Relaxed structures: NaTl

Films of NaTl with (001) faces were cut to different thicknesses. Each has the bulk's composition, and bare surfaces. The in-plane lattice was held at the bulk's, and all atoms relaxed.

NaTl (Fd-3m), relaxed in PBEsol (GPAW):
{"group": "Fd-3m", "origin": 2, "cell": {"a": 7.449}, "sites": [["Na", "8b", 0.125, 0.125, 0.625], ["Tl", "8a", 0.125, 0.125, 0.125]]}

The (001) surface of NaTl (Fd-3m), 5.6 Å film, relaxed in PBEsol (GPAW):
6
Lattice="5.2672 0 0 0 5.2672 0 0 0 16.7394" pbc="T T F"
Na 2.634 0 6.251
Tl 0 2.634 6.618
Tl 0 0 8.37
Na 2.634 2.634 8.37
Tl 2.634 0 10.122
Na 0 2.634 10.488

The (001) surface of NaTl (Fd-3m), 7.5 Å film, relaxed in PBEsol (GPAW):
8
Lattice="5.2672 0 0 0 5.2672 0 0 0 18.6092" pbc="T T F"
Na 2.634 0 6.115
Tl 0 2.634 6.505
Tl 0 0 8.291
Na 2.634 2.634 8.371
Na 0 2.634 10.238
Tl 2.634 0 10.318
Tl 2.634 2.634 12.105
Na 0 0 12.494

The (001) surface of NaTl (Fd-3m), 9.3 Å film, relaxed in PBEsol (GPAW):
10
Lattice="5.2672 0 0 0 5.2672 0 0 0 20.4789" pbc="T T F"
Na 2.634 0 6.186
Tl 0 2.634 6.532
Tl 0 0 8.304
Na 2.634 2.634 8.35
Tl 2.634 0 10.239
Na 0 2.634 10.239
Na 0 0 12.129
Tl 2.634 2.634 12.175
Tl 0 2.634 13.947
Na 2.634 0 14.293

The (001) surface of NaTl (Fd-3m), 11.2 Å film, relaxed in PBEsol (GPAW):
12
Lattice="5.2672 0 0 0 5.2672 0 0 0 22.3486" pbc="T T F"
Na 2.634 0 6.139
Tl 0 2.634 6.538
Tl 0 0 8.299
Na 2.634 2.634 8.338
Tl 2.634 0 10.224
Na 0 2.634 10.211
Na 0 0 12.137
Tl 2.634 2.634 12.125
Na 2.634 0 14.011
Tl 0 2.634 14.05
Tl 0 0 15.81
Na 2.634 2.634 16.21
